Relaxed structures: TaNbMo8

Biaxial strain was applied to TaNbMo8 in the (001) plane. Positive strain is tensile. Indices refer to the conventional cell of the ordered crystal (Cmmm). On the tetragonal axes of the simpler crystal in which Nb and Ta aren't told apart, (001) is of the type {110}. The atoms and the rest of the lattice relaxed, so that the only stress is the imposed one.

TaNbMo8 (Cmmm), relaxed in PBEsol (our DFT code):
{"group": "Cmmm", "cell": {"a": 4.462, "b": 15.812, "c": 4.46}, "sites": [["Mo", "4i", 0, 0.1997, 0], ["Mo", "4i", 0, 0.3967, 0], ["Mo", "4j", 0, 0.1033, 0.5], ["Mo", "4j", 0, 0.3006, 0.5], ["Nb", "2a", 0, 0, 0], ["Ta", "2c", 0, 0.5, 0.5]]}

TaNbMo8 (Cmmm), relaxed in BEEF-vdW (VASP):
{"group": "Cmmm", "cell": {"a": 4.515, "b": 16.008, "c": 4.514}, "sites": [["Mo", "4i", 0, 0.1997, 0], ["Mo", "4i", 0, 0.3967, 0], ["Mo", "4j", 0, 0.1033, 0.5], ["Mo", "4j", 0, 0.3007, 0.5], ["Nb", "2a", 0, 0, 0], ["Ta", "2c", 0, 0.5, 0.5]]}

TaNbMo8 (Cmmm), -1% biaxial strain in the (001) plane, relaxed in r2SCAN (our DFT code):
{"group": "Cmmm", "cell": {"a": 4.446, "b": 15.779, "c": 4.533}, "sites": [["Mo", "4i", 0, 0.1997, 0], ["Mo", "4i", 0, 0.3968, 0], ["Mo", "4j", 0, 0.1033, 0.5], ["Mo", "4j", 0, 0.3007, 0.5], ["Nb", "2a", 0, 0, 0], ["Ta", "2c", 0, 0.5, 0.5]]}

TaNbMo8 (Cmmm), -1% biaxial strain in the (001) plane, relaxed in PBEsol (our DFT code):
{"group": "Cmmm", "cell": {"a": 4.418, "b": 15.654, "c": 4.503}, "sites": [["Mo", "4i", 0, 0.1998, 0], ["Mo", "4i", 0, 0.397, 0], ["Mo", "4j", 0, 0.1031, 0.5], ["Mo", "4j", 0, 0.3006, 0.5], ["Nb", "2a", 0, 0, 0], ["Ta", "2c", 0, 0.5, 0.5]]}

TaNbMo8 (Cmmm), -1% biaxial strain in the (001) plane, relaxed in BEEF-vdW (VASP):
{"group": "Cmmm", "cell": {"a": 4.47, "b": 15.848, "c": 4.556}, "sites": [["Mo", "4i", 0, 0.1997, 0], ["Mo", "4i", 0, 0.3969, 0], ["Mo", "4j", 0, 0.1032, 0.5], ["Mo", "4j", 0, 0.3006, 0.5], ["Nb", "2a", 0, 0, 0], ["Ta", "2c", 0, 0.5, 0.5]]}

TaNbMo8 (Cmmm), -1% biaxial strain in the (001) plane, relaxed in r2SCAN+SOC (our DFT code):
{"group": "Cmmm", "cell": {"a": 4.446, "b": 15.78, "c": 4.534}, "sites": [["Mo", "4i", 0, 0.1997, 0], ["Mo", "4i", 0, 0.3968, 0], ["Mo", "4j", 0, 0.1033, 0.5], ["Mo", "4j", 0, 0.3007, 0.5], ["Nb", "2a", 0, 0, 0], ["Ta", "2c", 0, 0.5, 0.5]]}

TaNbMo8 (Cmmm), -1% biaxial strain in the (001) plane, relaxed in HSE06 (our DFT code):
{"group": "Cmmm", "cell": {"a": 4.425, "b": 15.734, "c": 4.509}, "sites": [["Mo", "4i", 0, 0.1996, 0], ["Mo", "4i", 0, 0.3962, 0], ["Mo", "4j", 0, 0.1039, 0.5], ["Mo", "4j", 0, 0.3008, 0.5], ["Nb", "2a", 0, 0, 0], ["Ta", "2c", 0, 0.5, 0.5]]}

TaNbMo8 (Cmmm), +1% biaxial strain in the (001) plane, relaxed in r2SCAN (our DFT code):
{"group": "Cmmm", "cell": {"a": 4.536, "b": 16.098, "c": 4.447}, "sites": [["Mo", "4i", 0, 0.1996, 0], ["Mo", "4i", 0, 0.3963, 0], ["Mo", "4j", 0, 0.1037, 0.5], ["Mo", "4j", 0, 0.3007, 0.5], ["Nb", "2a", 0, 0, 0], ["Ta", "2c", 0, 0.5, 0.5]]}

TaNbMo8 (Cmmm), +1% biaxial strain in the (001) plane, relaxed in PBEsol (our DFT code):
{"group": "Cmmm", "cell": {"a": 4.507, "b": 15.97, "c": 4.417}, "sites": [["Mo", "4i", 0, 0.1997, 0], ["Mo", "4i", 0, 0.3965, 0], ["Mo", "4j", 0, 0.1035, 0.5], ["Mo", "4j", 0, 0.3006, 0.5], ["Nb", "2a", 0, 0, 0], ["Ta", "2c", 0, 0.5, 0.5]]}

TaNbMo8 (Cmmm), +1% biaxial strain in the (001) plane, relaxed in BEEF-vdW (VASP):
{"group": "Cmmm", "cell": {"a": 4.56, "b": 16.168, "c": 4.471}, "sites": [["Mo", "4i", 0, 0.1997, 0], ["Mo", "4i", 0, 0.3965, 0], ["Mo", "4j", 0, 0.1035, 0.5], ["Mo", "4j", 0, 0.3007, 0.5], ["Nb", "2a", 0, 0, 0], ["Ta", "2c", 0, 0.5, 0.5]]}

TaNbMo8 (Cmmm), +1% biaxial strain in the (001) plane, relaxed in r2SCAN+SOC (our DFT code):
{"group": "Cmmm", "cell": {"a": 4.536, "b": 16.099, "c": 4.447}, "sites": [["Mo", "4i", 0, 0.1996, 0], ["Mo", "4i", 0, 0.3963, 0], ["Mo", "4j", 0, 0.1037, 0.5], ["Mo", "4j", 0, 0.3007, 0.5], ["Nb", "2a", 0, 0, 0], ["Ta", "2c", 0, 0.5, 0.5]]}

TaNbMo8 (Cmmm), +1% biaxial strain in the (001) plane, relaxed in HSE06 (our DFT code):
{"group": "Cmmm", "cell": {"a": 4.515, "b": 16.052, "c": 4.428}, "sites": [["Mo", "4i", 0, 0.1996, 0], ["Mo", "4i", 0, 0.3957, 0], ["Mo", "4j", 0, 0.1043, 0.5], ["Mo", "4j", 0, 0.3008, 0.5], ["Nb", "2a", 0, 0, 0], ["Ta", "2c", 0, 0.5, 0.5]]}

TaNbMo8 (Cmmm), +2% biaxial strain in the (001) plane, relaxed in r2SCAN (our DFT code):
{"group": "Cmmm", "cell": {"a": 4.581, "b": 16.257, "c": 4.406}, "sites": [["Mo", "4i", 0, 0.1996, 0], ["Mo", "4i", 0, 0.396, 0], ["Mo", "4j", 0, 0.1039, 0.5], ["Mo", "4j", 0, 0.3007, 0.5], ["Nb", "2a", 0, 0, 0], ["Ta", "2c", 0, 0.5, 0.5]]}

TaNbMo8 (Cmmm), +2% biaxial strain in the (001) plane, relaxed in PBEsol (our DFT code):
{"group": "Cmmm", "cell": {"a": 4.551, "b": 16.128, "c": 4.377}, "sites": [["Mo", "4i", 0, 0.1997, 0], ["Mo", "4i", 0, 0.3963, 0], ["Mo", "4j", 0, 0.1037, 0.5], ["Mo", "4j", 0, 0.3006, 0.5], ["Nb", "2a", 0, 0, 0], ["Ta", "2c", 0, 0.5, 0.5]]}

TaNbMo8 (Cmmm), +2% biaxial strain in the (001) plane, relaxed in BEEF-vdW (VASP):
{"group": "Cmmm", "cell": {"a": 4.606, "b": 16.328, "c": 4.43}, "sites": [["Mo", "4i", 0, 0.1997, 0], ["Mo", "4i", 0, 0.3963, 0], ["Mo", "4j", 0, 0.1037, 0.5], ["Mo", "4j", 0, 0.3006, 0.5], ["Nb", "2a", 0, 0, 0], ["Ta", "2c", 0, 0.5, 0.5]]}

TaNbMo8 (Cmmm), +2% biaxial strain in the (001) plane, relaxed in r2SCAN+SOC (our DFT code):
{"group": "Cmmm", "cell": {"a": 4.581, "b": 16.258, "c": 4.406}, "sites": [["Mo", "4i", 0, 0.1997, 0], ["Mo", "4i", 0, 0.3961, 0], ["Mo", "4j", 0, 0.1039, 0.5], ["Mo", "4j", 0, 0.3006, 0.5], ["Nb", "2a", 0, 0, 0], ["Ta", "2c", 0, 0.5, 0.5]]}

TaNbMo8 (Cmmm), +2% biaxial strain in the (001) plane, relaxed in HSE06 (our DFT code):
{"group": "Cmmm", "cell": {"a": 4.559, "b": 16.211, "c": 4.387}, "sites": [["Mo", "4i", 0, 0.1996, 0], ["Mo", "4i", 0, 0.3955, 0], ["Mo", "4j", 0, 0.1045, 0.5], ["Mo", "4j", 0, 0.3007, 0.5], ["Nb", "2a", 0, 0, 0], ["Ta", "2c", 0, 0.5, 0.5]]}

TaNbMo8 (Cmmm), +2% biaxial strain in the (001) plane, other dimensions held, relaxed in r2SCAN (our DFT code):
{"group": "Cmmm", "cell": {"a": 4.581, "b": 16.257, "c": 4.492}, "sites": [["Mo", "4i", 0, 0.1996, 0], ["Mo", "4i", 0, 0.3961, 0], ["Mo", "4j", 0, 0.104, 0.5], ["Mo", "4j", 0, 0.3008, 0.5], ["Nb", "2a", 0, 0, 0], ["Ta", "2c", 0, 0.5, 0.5]]}

TaNbMo8 (Cmmm), +2% biaxial strain in the (001) plane, other dimensions held, relaxed in PBEsol (our DFT code):
{"group": "Cmmm", "cell": {"a": 4.551, "b": 16.128, "c": 4.46}, "sites": [["Mo", "4i", 0, 0.1996, 0], ["Mo", "4i", 0, 0.3963, 0], ["Mo", "4j", 0, 0.1037, 0.5], ["Mo", "4j", 0, 0.3007, 0.5], ["Nb", "2a", 0, 0, 0], ["Ta", "2c", 0, 0.5, 0.5]]}

TaNbMo8 (Cmmm), +2% biaxial strain in the (001) plane, other dimensions held, relaxed in BEEF-vdW (VASP):
{"group": "Cmmm", "cell": {"a": 4.606, "b": 16.328, "c": 4.514}, "sites": [["Mo", "4i", 0, 0.1996, 0], ["Mo", "4i", 0, 0.3963, 0], ["Mo", "4j", 0, 0.1037, 0.5], ["Mo", "4j", 0, 0.3007, 0.5], ["Nb", "2a", 0, 0, 0], ["Ta", "2c", 0, 0.5, 0.5]]}

TaNbMo8 (Cmmm), +2% biaxial strain in the (001) plane, other dimensions held, relaxed in r2SCAN+SOC (our DFT code):
{"group": "Cmmm", "cell": {"a": 4.581, "b": 16.258, "c": 4.492}, "sites": [["Mo", "4i", 0, 0.1996, 0], ["Mo", "4i", 0, 0.3961, 0], ["Mo", "4j", 0, 0.104, 0.5], ["Mo", "4j", 0, 0.3008, 0.5], ["Nb", "2a", 0, 0, 0], ["Ta", "2c", 0, 0.5, 0.5]]}

TaNbMo8 (Cmmm), +2% biaxial strain in the (001) plane, other dimensions held, relaxed in HSE06 (our DFT code):
{"group": "Cmmm", "cell": {"a": 4.559, "b": 16.211, "c": 4.469}, "sites": [["Mo", "4i", 0, 0.1995, 0], ["Mo", "4i", 0, 0.3955, 0], ["Mo", "4j", 0, 0.1045, 0.5], ["Mo", "4j", 0, 0.3008, 0.5], ["Nb", "2a", 0, 0, 0], ["Ta", "2c", 0, 0.5, 0.5]]}
